Crystal record: BeSiSb2 (Aem2)

BeSiSb2 was derived from BeSiSb2 (I-42d) by rearranging the Be and Si atoms into a pattern of space group Aem2.

r2SCAN: meta-GGA DFT (VASP), gave the structure
HSE06: hybrid DFT (VASP), at the r2SCAN geometry
PBEsol: plane-wave DFT (VASP), relaxed for itself

Computing times, on virtual CPUs of a shared Intel Xeon server
Method | k-points | One run
r2SCAN (VASP) | 4×4×3 | 5.6 min on 1 CPU
PBEsol (VASP) | 4×4×3 | 92 s on 1 CPU
mBJ (VASP) | 4×4×3 | 5 min on 1 CPU
TM (VASP) | 4×4×3 | 2.6 min on 2 CPUs
r2SCANh (VASP) | 2×2×2 | 3.1 min on 2 CPUs
HSE06 (VASP) | 2×2×2 | 3.6 min on 2 CPUs
One run is the wall time to compute the 16-atom cell from scratch, at fixed geometry with those k-points, plus any analysis of its bands, orbitals and charges, which differs between methods.

Spin-orbit coupling is left out of the properties listed below, though the crystal holds Sb.

Property | r2SCAN | HSE06 | PBEsol
Band gap (eV) | 0.33 | 0.68 | 0.09
Formation energy (eV/atom) | 0.069 | n/a | 0.126
Volume per atom (Å³) | 24.73 | n/a | 24.30
Harmonic-mean electron mass (m_e) | 0.252 | n/a | n/a
Harmonic-mean hole mass (m_e) | 0.19 | n/a | n/a

In r2SCAN the gap is indirect; the valence edge is mainly Sb p and Be p; the conduction edge is mainly Sb p and Si s.

At 0 K, the machine-learned potential SevenNet-l3i5 finds no imaginary vibration at the zone centre. In r2SCAN another ordering, of space group Fdd2, lies 27 meV/atom lower.

data_BeSiSb2
_symmetry_space_group_name_H-M 'Aem2'
_symmetry_Int_Tables_number 39
_cell_length_a 8.254
_cell_length_b 8.253
_cell_length_c 11.615
_cell_angle_alpha 90
_cell_angle_beta 90
_cell_angle_gamma 90
loop_
_atom_site_label
_atom_site_fract_x
_atom_site_fract_y
_atom_site_fract_z
Be1 0.2418 0.25 0.2495
Be2 0 0 0.0085
Si1 0.5 0 0.4927
Si2 0.2418 0.25 0.7496
Sb1 0.2341 0.0107 0.3749
Sb2 0.0095 0.25 0.1185
Sb3 0.4889 0.25 0.1315

Be has 4 Sb at 2.43 to 2.48 Å; Si has 4 Sb at 2.57 to 2.62 Å.